Relaxed structures: Ni

Films of Ni were cut with (0001) or (10-11) faces. Each has the bulk's composition, and bare surfaces. The in-plane lattice was held at the bulk's, and all atoms relaxed.

The (0001) surface of Ni (R-3m), 12.0 Å film, spin-polarized, relaxed in PBEsol:
6
Lattice="2.4471 -0.0001 0 -1.2236 2.1192 0 0 0 23.0216" pbc="T T F"
Ni 0 0 6.53
Ni 1.223 0.706 8.502
Ni 0 1.413 10.502
Ni 1.223 0.706 12.52
Ni 0 1.413 14.52
Ni 0 0 16.492

The (0001) surface of Ni (R-3m), 12.0 Å film, spin-polarized, relaxed in r2SCAN:
6
Lattice="2.4565 0 0 -1.2282 2.1274 0 0 0 23.0216" pbc="T T F"
Ni 0 0 6.497
Ni 1.228 0.709 8.483
Ni 0 1.418 10.496
Ni 1.228 0.709 12.526
Ni 0 1.418 14.539
Ni 0 0 16.525

The (10-11) surface of Ni (R-3m), 10.5 Å film, spin-polarized, relaxed in PBEsol:
15
Lattice="6.1824 0 0 -0.4843 2.3987 0 0 0 22.3548" pbc="T T F"
Ni 3.928 2.041 6.634
Ni 0.004 1.249 7.001
Ni 2.263 0.457 7.394
Ni 4.399 0.888 8.652
Ni 0.495 0.1 9.076
Ni 2.269 1.706 9.519
Ni 4.398 2.136 10.734
Ni 0.484 1.346 11.177
Ni 2.753 0.556 11.621
Ni 4.881 0.986 12.836
Ni 0.957 0.193 13.278
Ni 2.752 1.804 13.702
Ni 4.888 2.235 14.96
Ni 0.964 1.443 15.354
Ni 3.223 0.651 15.72

The (10-11) surface of Ni (R-3m), 10.5 Å film, spin-polarized, relaxed in r2SCAN:
15
Lattice="6.2216 0.0031 0 -0.4861 2.4079 0 0 0 22.3548" pbc="T T F"
Ni 3.946 2.05 6.617
Ni -0.001 1.253 6.947
Ni 2.266 0.458 7.396
Ni 4.423 0.893 8.63
Ni 0.501 0.101 9.051
Ni 2.287 1.715 9.523
Ni 4.435 2.148 10.724
Ni 0.488 1.352 11.177
Ni 2.762 0.558 11.631
Ni 4.91 0.991 12.832
Ni 0.961 0.194 13.303
Ni 2.774 1.813 13.724
Ni 4.931 2.249 14.959
Ni 0.977 1.45 15.408
Ni 3.252 0.656 15.737
